Relaxed structures: Hf3TiO8

In Hf3TiO8, every Hf atom was replaced by Si or Ge. Each began in the structure of Hf3TiO8, and the atoms and the lattice relaxed within its symmetry.

Hf3TiO8 (Cmmm), unstable to distortion according to a learned potential, relaxed in PBE (GPAW):
{"group": "Cmmm", "cell": {"a": 7.107, "b": 10.074, "c": 3.57}, "sites": [["Hf", "2d", 0, 0, 0.5], ["Hf", "4e", 0.25, 0.25, 0], ["O", "4i", 0, 0.1258, 0], ["O", "4i", 0, 0.3799, 0], ["O", "8q", 0.2436, 0.3767, 0.5], ["Ti", "2c", 0, 0.5, 0.5]]}

Hf3TiO8 (Cmmm), unstable to distortion according to a learned potential, relaxed in AM05+U (VASP):
{"group": "Cmmm", "cell": {"a": 7.027, "b": 9.95, "c": 3.523}, "sites": [["Hf", "2d", 0, 0, 0.5], ["Hf", "4e", 0.25, 0.25, 0], ["O", "4i", 0, 0.1257, 0], ["O", "4i", 0, 0.3788, 0], ["O", "8q", 0.2452, 0.3762, 0.5], ["Ti", "2c", 0, 0.5, 0.5]]}

Hf3TiO8 (Cmmm), unstable to distortion according to a learned potential, relaxed in RPBE (SIESTA):
{"group": "Cmmm", "cell": {"a": 7.154, "b": 10.135, "c": 3.591}, "sites": [["Hf", "2d", 0, 0, 0.5], ["Hf", "4e", 0.25, 0.25, 0], ["O", "4i", 0, 0.1258, 0], ["O", "4i", 0, 0.3796, 0], ["O", "8q", 0.2441, 0.3765, 0.5], ["Ti", "2c", 0, 0.5, 0.5]]}

Si3TiO8 (Cmmm), unstable to distortion according to a learned potential, relaxed in PBE (GPAW):
{"group": "Cmmm", "cell": {"a": 5.312, "b": 10.2, "c": 4.72}, "sites": [["O", "4i", 0, 0.1407, 0], ["O", "4i", 0, 0.3642, 0], ["O", "8q", 0.2285, 0.1182, 0.5], ["Si", "2d", 0, 0, 0.5], ["Si", "4e", 0.25, 0.25, 0], ["Ti", "2c", 0, 0.5, 0.5]]}

Si3TiO8 (Cmmm), unstable to distortion according to a learned potential, relaxed in AM05+U (VASP):
{"group": "Cmmm", "cell": {"a": 5.35, "b": 9.858, "c": 4.429}, "sites": [["O", "4i", 0, 0.1388, 0], ["O", "4i", 0, 0.3674, 0], ["O", "8q", 0.2261, 0.1213, 0.5], ["Si", "2d", 0, 0, 0.5], ["Si", "4e", 0.25, 0.25, 0], ["Ti", "2c", 0, 0.5, 0.5]]}

Si3TiO8 (Cmmm), unstable to distortion according to a learned potential, relaxed in RPBE (SIESTA):
{"group": "Cmmm", "cell": {"a": 5.312, "b": 10.324, "c": 4.841}, "sites": [["O", "4i", 0, 0.1408, 0], ["O", "4i", 0, 0.3636, 0], ["O", "8q", 0.229, 0.1173, 0.5], ["Si", "2d", 0, 0, 0.5], ["Si", "4e", 0.25, 0.25, 0], ["Ti", "2c", 0, 0.5, 0.5]]}

Ge3TiO8 (Cmmm), unstable to distortion according to a learned potential, relaxed in PBE (GPAW) (doubtful):
{"group": "Cmmm", "cell": {"a": 8.633, "b": 10.035, "c": 2.883}, "sites": [["Ge", "2d", 0, 0, 0.5], ["Ge", "4e", 0.25, 0.25, 0], ["O", "4i", 0, 0.1216, 0], ["O", "4i", 0, 0.3739, 0], ["O", "8q", 0.2471, 0.3722, 0.5], ["Ti", "2c", 0, 0.5, 0.5]]}

Ge3TiO8 (Cmmm), unstable to distortion according to a learned potential, relaxed in AM05+U (VASP) (doubtful: it relaxed to a cell whose proportions differ from the given one's by over 8%):
{"group": "Cmmm", "cell": {"a": 7.886, "b": 9.754, "c": 2.988}, "sites": [["Ge", "2d", 0, 0, 0.5], ["Ge", "4e", 0.25, 0.25, 0], ["O", "4i", 0, 0.1237, 0], ["O", "4i", 0, 0.37, 0], ["O", "8q", 0.2485, 0.3747, 0.5], ["Ti", "2c", 0, 0.5, 0.5]]}

Ge3TiO8 (Cmmm), unstable to distortion according to a learned potential, relaxed in RPBE (SIESTA):
{"group": "Cmmm", "cell": {"a": 8.92, "b": 10.215, "c": 2.904}, "sites": [["Ge", "2d", 0, 0, 0.5], ["Ge", "4e", 0.25, 0.25, 0], ["O", "4i", 0, 0.1222, 0], ["O", "4i", 0, 0.3765, 0], ["O", "8q", 0.2472, 0.3725, 0.5], ["Ti", "2c", 0, 0.5, 0.5]]}

Ge3TiO8 (Cmmm), held on the lattice of Hf3TiO8, relaxed in PBE (GPAW):
{"group": "Cmmm", "cell": {"a": 7.107, "b": 10.074, "c": 3.57}, "sites": [["Ge", "2d", 0, 0, 0.5], ["Ge", "4e", 0.25, 0.25, 0], ["O", "4i", 0, 0.1257, 0], ["O", "4i", 0, 0.3749, 0], ["O", "8q", 0.2487, 0.125, 0.5], ["Ti", "2c", 0, 0.5, 0.5]]}

Ge3TiO8 (Cmmm), held on the lattice of Hf3TiO8, relaxed in AM05+U (VASP):
{"group": "Cmmm", "cell": {"a": 7.027, "b": 9.95, "c": 3.522}, "sites": [["Ge", "2d", 0, 0, 0.5], ["Ge", "4e", 0.25, 0.25, 0], ["O", "4i", 0, 0.125, 0], ["O", "4i", 0, 0.3736, 0], ["O", "8q", 0.2476, 0.1254, 0.5], ["Ti", "2c", 0, 0.5, 0.5]]}

Ge3TiO8 (Cmmm), held on the lattice of Hf3TiO8, relaxed in RPBE (SIESTA):
{"group": "Cmmm", "cell": {"a": 7.154, "b": 10.135, "c": 3.59}, "sites": [["Ge", "2d", 0, 0, 0.5], ["Ge", "4e", 0.25, 0.25, 0], ["O", "4i", 0, 0.1262, 0], ["O", "4i", 0, 0.377, 0], ["O", "8q", 0.2491, 0.3754, 0.5], ["Ti", "2c", 0, 0.5, 0.5]]}
